Relaxed structures: Ta2Mo5C3N4

The amount of B in Ta2Mo5C3N4 was varied, by putting it in place of one C atom (next to 3 Mo and 3 Ta) in cells of 42 and 28 atoms. In each cell the atoms and the lattice relaxed.

Ta2Mo5C3N4 (P-6m2), relaxed in HSE03:
{"group": "P-6m2", "cell": {"a": 2.902, "c": 19.793}, "sites": [["C", "1f", "2/3", "1/3", 0.5], ["C", "2i", "2/3", "1/3", 0.3483], ["Mo", "1a", 0, 0, 0], ["Mo", "2g", 0, 0, 0.1404], ["Mo", "2g", 0, 0, 0.2817], ["N", "2i", "2/3", "1/3", 0.0716], ["N", "2i", "2/3", "1/3", 0.2104], ["Ta", "2g", 0, 0, 0.4276]]}

B substituting for C (next to 3 Mo and 3 Ta) in Ta2Mo5C3N4 (P-6m2), 11.1% B, relaxed in r2SCAN:
{"group": "P31m", "cell": {"a": 5.063, "c": 19.919}, "sites": [["B", "1a", 0, 0, 0.6512], ["C", "1a", 0, 0, 0.3484], ["C", "1a", 0, 0, 0.499], ["C", "2b", "1/3", "2/3", 0.3484], ["C", "2b", "1/3", "2/3", 0.4989], ["C", "2b", "1/3", "2/3", 0.6511], ["Mo", "3c", 0, 0.6626, 0.7185], ["Mo", "3c", 0, 0.6666, 0.2818], ["Mo", "3c", 0, 0.6667, 0.1404], ["Mo", "3c", 0, 0.6669, 0.8601], ["Mo", "3c", 0, 0.6669, 0.0001], ["N", "1a", 0, 0, 0.071], ["N", "1a", 0, 0, 0.2099], ["N", "1a", 0, 0, 0.7901], ["N", "1a", 0, 0, 0.9291], ["N", "2b", "1/3", "2/3", 0.0713], ["N", "2b", "1/3", "2/3", 0.21], ["N", "2b", "1/3", "2/3", 0.792], ["N", "2b", "1/3", "2/3", 0.93], ["Ta", "3c", 0, 0.6649, 0.5714], ["Ta", "3c", 0, 0.6669, 0.4271]]}

B substituting for C (next to 3 Mo and 3 Ta) in Ta2Mo5C3N4 (P-6m2), 11.1% B, relaxed in PBEsol:
{"group": "P31m", "cell": {"a": 5.031, "c": 19.825}, "sites": [["B", "1a", 0, 0, 0.6512], ["C", "1a", 0, 0, 0.3485], ["C", "1a", 0, 0, 0.4991], ["C", "2b", "1/3", "2/3", 0.3485], ["C", "2b", "1/3", "2/3", 0.4988], ["C", "2b", "1/3", "2/3", 0.651], ["Mo", "3c", 0, 0.6624, 0.7191], ["Mo", "3c", 0, 0.6666, 0.2814], ["Mo", "3c", 0, 0.6667, 0.1404], ["Mo", "3c", 0, 0.6668, 0.0001], ["Mo", "3c", 0, 0.667, 0.8602], ["N", "1a", 0, 0, 0.0712], ["N", "1a", 0, 0, 0.2103], ["N", "1a", 0, 0, 0.7896], ["N", "1a", 0, 0, 0.929], ["N", "2b", "1/3", "2/3", 0.0714], ["N", "2b", "1/3", "2/3", 0.2104], ["N", "2b", "1/3", "2/3", 0.7915], ["N", "2b", "1/3", "2/3", 0.9297], ["Ta", "3c", 0, 0.6646, 0.5716], ["Ta", "3c", 0, 0.6669, 0.4268]]}

B substituting for C (next to 3 Mo and 3 Ta) in Ta2Mo5C3N4 (P-6m2), 11.1% B, relaxed in HSE06:
{"group": "P31m", "cell": {"a": 5.034, "c": 19.786}, "sites": [["B", "1a", 0, 0, 0.6522], ["C", "1a", 0, 0, 0.3475], ["C", "1a", 0, 0, 0.4991], ["C", "2b", "1/3", "2/3", 0.3475], ["C", "2b", "1/3", "2/3", 0.4989], ["C", "2b", "1/3", "2/3", 0.6519], ["Mo", "3c", 0, 0.6624, 0.7193], ["Mo", "3c", 0, 0.6666, 0.281], ["Mo", "3c", 0, 0.6666, 0.8606], ["Mo", "3c", 0, 0.6668, 0.1399], ["Mo", "3c", 0, 0.667, 0.0001], ["N", "1a", 0, 0, 0.0707], ["N", "1a", 0, 0, 0.2093], ["N", "1a", 0, 0, 0.7904], ["N", "1a", 0, 0, 0.9293], ["N", "2b", "1/3", "2/3", 0.0712], ["N", "2b", "1/3", "2/3", 0.2095], ["N", "2b", "1/3", "2/3", 0.7925], ["N", "2b", "1/3", "2/3", 0.9303], ["Ta", "3c", 0, 0.6649, 0.5716], ["Ta", "3c", 0, 0.6669, 0.4268]]}

B substituting for C (next to 3 Mo and 3 Ta) in Ta2Mo5C3N4 (P-6m2), 11.1% B, relaxed in HSE03:
{"group": "P31m", "cell": {"a": 5.038, "c": 19.797}, "sites": [["B", "1a", 0, 0, 0.6521], ["C", "1a", 0, 0, 0.3476], ["C", "1a", 0, 0, 0.4991], ["C", "2b", "1/3", "2/3", 0.3476], ["C", "2b", "1/3", "2/3", 0.4989], ["C", "2b", "1/3", "2/3", 0.6519], ["Mo", "3c", 0, 0.6623, 0.7193], ["Mo", "3c", 0, 0.6666, 0.281], ["Mo", "3c", 0, 0.6667, 0.14], ["Mo", "3c", 0, 0.6667, 0.8605], ["Mo", "3c", 0, 0.667, 0.0001], ["N", "1a", 0, 0, 0.0708], ["N", "1a", 0, 0, 0.2094], ["N", "1a", 0, 0, 0.7904], ["N", "1a", 0, 0, 0.9293], ["N", "2b", "1/3", "2/3", 0.0712], ["N", "2b", "1/3", "2/3", 0.2096], ["N", "2b", "1/3", "2/3", 0.7924], ["N", "2b", "1/3", "2/3", 0.9302], ["Ta", "3c", 0, 0.6648, 0.5716], ["Ta", "3c", 0, 0.6669, 0.4268]]}

B substituting for C (next to 3 Mo and 3 Ta) in Ta2Mo5C3N4 (P-6m2), 16.7% B, relaxed in r2SCAN:
28
Lattice="2.923 0 0 -1.4615 2.5314 0 0 0 39.9481" pbc="T T T"
N 1.462 0.844 1.332
Mo 0 0 2.732
N 1.462 0.844 4.069
Mo 0 0 5.567
B 1.462 0.844 6.956
Ta 0 0 8.619
C 1.462 0.844 10.074
Ta 0 0 11.497
C 1.462 0.844 13.071
Mo 0 0 14.398
N 1.462 0.844 15.823
Mo 0 0 17.214
N 1.462 0.844 18.588
Mo 0 0 20.011
N 1.462 0.844 21.434
Mo 0 0 22.807
N 1.462 0.844 24.198
Mo 0 0 25.623
C 1.462 0.844 26.951
Ta 0 0 28.517
C 1.462 0.844 29.953
Ta 0 0 31.39
C 1.462 0.844 32.954
Mo 0 0 34.281
N 1.462 0.844 35.72
Mo 0 0 37.097
N 1.462 0.844 38.483
Mo 0 0 39.889

B substituting for C (next to 3 Mo and 3 Ta) in Ta2Mo5C3N4 (P-6m2), 16.7% B, relaxed in PBEsol:
28
Lattice="2.9047 0 0 -1.4524 2.5156 0 0 0 39.7534" pbc="T T T"
N 1.452 0.839 1.328
Mo 0 0 2.714
N 1.452 0.839 4.067
Mo 0 0 5.516
B 1.452 0.839 6.923
Ta 0 0 8.579
C 1.452 0.839 10.028
Ta 0 0 11.452
C 1.452 0.839 13.01
Mo 0 0 14.339
N 1.452 0.839 15.742
Mo 0 0 17.135
N 1.452 0.839 18.499
Mo 0 0 19.915
N 1.452 0.839 21.331
Mo 0 0 22.693
N 1.452 0.839 24.086
Mo 0 0 25.489
C 1.452 0.839 26.82
Ta 0 0 28.372
C 1.452 0.839 29.806
Ta 0 0 31.241
C 1.452 0.839 32.789
Mo 0 0 34.12
N 1.452 0.839 35.534
Mo 0 0 36.915
N 1.452 0.839 38.287
Mo 0 0 39.692

B substituting for C (next to 3 Mo and 3 Ta) in Ta2Mo5C3N4 (P-6m2), 16.7% B, relaxed in HSE06:
28
Lattice="2.9052 0 0 -1.4526 2.516 0 0 0 39.7182" pbc="T T T"
N 1.453 0.839 1.322
Mo 0 0 2.71
N 1.453 0.839 4.032
Mo 0 0 5.519
B 1.453 0.839 6.898
Ta 0 0 8.567
C 1.453 0.839 10.015
Ta 0 0 11.436
C 1.453 0.839 13.014
Mo 0 0 14.33
N 1.453 0.839 15.74
Mo 0 0 17.123
N 1.453 0.839 18.483
Mo 0 0 19.898
N 1.453 0.839 21.313
Mo 0 0 22.671
N 1.453 0.839 24.054
Mo 0 0 25.464
C 1.453 0.839 26.782
Ta 0 0 28.351
C 1.453 0.839 29.781
Ta 0 0 31.213
C 1.453 0.839 32.779
Mo 0 0 34.095
N 1.453 0.839 35.52
Mo 0 0 36.888
N 1.453 0.839 38.26
Mo 0 0 39.655

B substituting for C (next to 3 Mo and 3 Ta) in Ta2Mo5C3N4 (P-6m2), 16.7% B, relaxed in HSE03:
28
Lattice="2.9071 0 0 -1.4536 2.5176 0 0 0 39.7372" pbc="T T T"
N 1.454 0.839 1.323
Mo 0 0 2.712
N 1.454 0.839 4.037
Mo 0 0 5.521
B 1.454 0.839 6.903
Ta 0 0 8.571
C 1.454 0.839 10.02
Ta 0 0 11.443
C 1.454 0.839 13.019
Mo 0 0 14.336
N 1.454 0.839 15.747
Mo 0 0 17.131
N 1.454 0.839 18.492
Mo 0 0 19.908
N 1.454 0.839 21.323
Mo 0 0 22.683
N 1.454 0.839 24.067
Mo 0 0 25.477
C 1.454 0.839 26.796
Ta 0 0 28.364
C 1.454 0.839 29.795
Ta 0 0 31.228
C 1.454 0.839 32.793
Mo 0 0 34.11
N 1.454 0.839 35.533
Mo 0 0 36.905
N 1.454 0.839 38.276
Mo 0 0 39.674
